Relaxed structures: PbSnSSe

Hydrostatic pressure was applied to PbSnSSe. The atoms and the lattice relaxed at each pressure.

PbSnSSe (R3m), at 1 GPa, relaxed in PBEsol (ABINIT):
{"group": "R3m", "cell": {"a": 4.165, "c": 20.396}, "sites": [["Pb", "3a", 0, 0, 0.9968], ["S", "3a", 0, 0, 0.2468], ["Se", "3a", 0, 0, 0.7529], ["Sn", "3a", 0, 0, 0.5036]]}

PbSnSSe (R3m), at 2 GPa, relaxed in PBEsol (ABINIT):
{"group": "R3m", "cell": {"a": 4.144, "c": 20.291}, "sites": [["Pb", "3a", 0, 0, 0.0033], ["S", "3a", 0, 0, 0.7532], ["Se", "3a", 0, 0, 0.247], ["Sn", "3a", 0, 0, 0.4964]]}

PbSnSSe (R3m), at 3 GPa, relaxed in PBEsol (ABINIT):
{"group": "R3m", "cell": {"a": 4.124, "c": 20.188}, "sites": [["Pb", "3a", 0, 0, 0.9967], ["S", "3a", 0, 0, 0.2467], ["Se", "3a", 0, 0, 0.753], ["Sn", "3a", 0, 0, 0.5037]]}
